Relaxed structures from a DFT study of I on Se's site in GeAsSe (Pnna)

They can include metastable forms and reference structures, such as a clean host or a free molecule. Learned potentials proposed many of the starting structures, and made any amorphous part.

A periodic cell (As16Ge16ISe15, charge -1), relaxed in DD-RSH-CAM:
48
Lattice="10.1717 0 0 0 10.1885 0 0 0 11.9088" pbc="T T T"
Se 2.218 1.542 1.389
Se 7.162 1.621 1.376
As 8.049 5.823 1.39
Se 0.814 8.261 1.431
Se 5.318 8.707 1.368
As 4.714 4.15 1.641
As 9.824 4.176 1.553
As 3.003 5.929 1.62
Ge 8.527 8.334 1.676
Ge 1.329 10.073 2.826
Ge 6.317 0.028 2.916
Ge 8.7 2.501 2.955
Ge 4.04 7.642 3.049
Ge 3.574 2.526 3.054
Ge 6.454 5.098 3.106
Ge 1.278 5.073 3.152
As 8.113 9.059 4.125
As 9.72 0.719 4.306
As 4.662 0.898 4.508
As 2.961 9.302 4.519
Se 7.368 3.538 4.629
Se 5.545 6.687 4.608
Se 2.151 3.506 4.674
I 0.245 6.696 4.821
Se 4.673 3.526 7.243
Se 9.789 3.499 7.325
Se 2.964 6.705 7.321
Se 7.966 6.673 7.293
As 7.23 0.894 7.448
As 5.484 9.325 7.433
As 2.112 0.917 7.521
As 0.402 9.326 7.521
Ge 3.813 5.084 8.787
Ge 8.879 5.106 8.789
Ge 6.132 2.583 8.868
Ge 1.535 7.676 8.948
Ge 6.539 7.659 8.909
Ge 3.833 0.023 9.046
Ge 1.019 2.56 8.995
Ge 8.867 0.029 9.08
As 0.396 6.007 10.346
As 7.198 4.221 10.378
As 2.114 4.26 10.4
As 5.482 5.968 10.362
Se 4.712 1.631 10.521
Se 9.741 1.608 10.61
Se 2.955 8.656 10.569
Se 7.892 8.68 10.573
